Relaxed structures: Sc3Al2N5

Films of Sc3Al2N5 with (010) faces were cut to different thicknesses. Each has the bulk's composition, and bare surfaces. The in-plane lattice was held at the bulk's, and all atoms relaxed.

Sc3Al2N5 (Immm), relaxed in PBE:
{"group": "Immm", "cell": {"a": 3.055, "b": 4.427, "c": 15.274}, "sites": [["Al", "4i", 0, 0, 0.2018], ["N", "2d", 0, 0.5, 0], ["N", "4j", 0, 0.5, 0.2091], ["N", "4j", 0, 0.5, 0.3931], ["Sc", "2a", 0, 0, 0], ["Sc", "4i", 0, 0, 0.3939]]}

The (010) surface of Sc3Al2N5 (Immm), 4.4 Å film, relaxed in PBE:
20
Lattice="15.274 0 0 0 3.0553 0 0 0 15.2133" pbc="T T F"
N 0 0 6.444
Sc 1.615 1.528 6.426
Sc 13.659 1.528 6.426
N 3.216 0 6.486
N 12.058 0 6.486
N 6.018 0 6.625
N 9.256 0 6.625
Sc 7.637 1.528 6.609
Al 4.599 1.528 6.713
Al 10.675 1.528 6.713
Al 3.038 0 8.5
Al 12.236 0 8.5
Sc 0 0 8.604
N 1.619 1.528 8.588
N 13.655 1.528 8.588
N 4.421 1.528 8.727
N 10.853 1.528 8.727
Sc 6.022 0 8.788
Sc 9.252 0 8.788
N 7.637 1.528 8.769

The (010) surface of Sc3Al2N5 (Immm), 6.6 Å film, relaxed in PBE:
30
Lattice="15.274 0 0 0 3.0553 0 0 0 17.4266" pbc="T T F"
N 0 0 6.511
N 6.015 0 6.507
N 9.259 0 6.507
Sc 1.615 1.528 6.528
Sc 7.637 1.528 6.467
Sc 13.659 1.528 6.528
N 3.199 0 6.594
N 12.075 0 6.594
Al 4.582 1.528 6.7
Al 10.692 1.528 6.7
Sc 0 0 8.713
Al 3.077 0 8.713
Sc 6.071 0 8.713
Sc 9.203 0 8.713
Al 12.197 0 8.713
N 1.63 1.528 8.713
N 4.483 1.528 8.713
N 7.637 1.528 8.713
N 10.791 1.528 8.713
N 13.644 1.528 8.713
Al 4.582 1.528 10.727
Al 10.692 1.528 10.727
N 3.199 0 10.833
N 12.075 0 10.833
N 0 0 10.916
N 6.015 0 10.919
N 9.259 0 10.919
Sc 1.615 1.528 10.899
Sc 13.659 1.528 10.899
Sc 7.637 1.528 10.959

The (010) surface of Sc3Al2N5 (Immm), 8.9 Å film, relaxed in PBE:
40
Lattice="15.274 0 0 0 3.0553 0 0 0 19.6399" pbc="T T F"
N 0 0 6.467
Sc 1.625 1.528 6.492
Sc 7.637 1.528 6.524
Sc 13.649 1.528 6.492
N 3.214 0 6.6
N 6.015 0 6.56
N 9.259 0 6.56
N 12.06 0 6.6
Al 4.59 1.528 6.732
Al 10.684 1.528 6.732
Sc 0 0 8.649
Al 3.079 0 8.709
Al 12.195 0 8.709
N 1.623 1.528 8.659
N 7.637 1.528 8.732
N 13.651 1.528 8.659
Sc 6.048 0 8.76
Sc 9.226 0 8.76
N 4.469 1.528 8.776
N 10.805 1.528 8.776
N 0 0 10.908
N 3.168 0 10.863
N 12.106 0 10.863
Sc 1.589 1.528 10.88
Al 4.558 1.528 10.931
Al 10.716 1.528 10.931
Sc 13.685 1.528 10.88
N 6.014 0 10.98
N 9.26 0 10.98
Sc 7.637 1.528 10.991
Al 3.047 0 12.908
Al 12.227 0 12.908
N 4.423 1.528 13.04
N 10.851 1.528 13.04
Sc 0 0 13.116
Sc 6.012 0 13.148
Sc 9.262 0 13.148
N 1.622 1.528 13.08
N 13.652 1.528 13.08
N 7.637 1.528 13.173
